Relaxed structures: HfSn2

Superlattices of HfSn2 and HfPb2 were built with (001) interfaces. Each has n planes of Sn and then n of Pb, and n was varied. Each stands free: its atoms and lattice relaxed, so the two kinds of layer share one in-plane lattice. The two pure crystals are given unstrained, in the same structure.

HfSnPb (Amm2), 1 + 1 superlattice, relaxed in PBEsol (Quantum ESPRESSO):
{"group": "Amm2", "cell": {"a": 4.313, "b": 4.18, "c": 15.477}, "sites": [["Hf", "2a", 0, 0, 0.9013], ["Hf", "2b", 0.5, 0, 0.0974], ["Pb", "2a", 0, 0, 0.2501], ["Pb", "2a", 0, 0, 0.5701], ["Sn", "2b", 0.5, 0, 0.4304], ["Sn", "2b", 0.5, 0, 0.7508]]}

HfSnPb (C2/m), 2 + 2 superlattice, relaxed in PBEsol (Quantum ESPRESSO):
{"group": "C2/m", "cell": {"a": 15.467, "b": 4.171, "c": 8.656, "beta": 90.02}, "sites": [["Hf", "4i", 0.0976, 0, 0.3608], ["Hf", "4i", 0.0984, 0, 0.8838], ["Pb", "4i", 0.0715, 0.5, 0.6241], ["Pb", "4i", 0.2497, 0, 0.6302], ["Sn", "4i", 0.0673, 0.5, 0.123], ["Sn", "4i", 0.2497, 0, 0.1191]]}
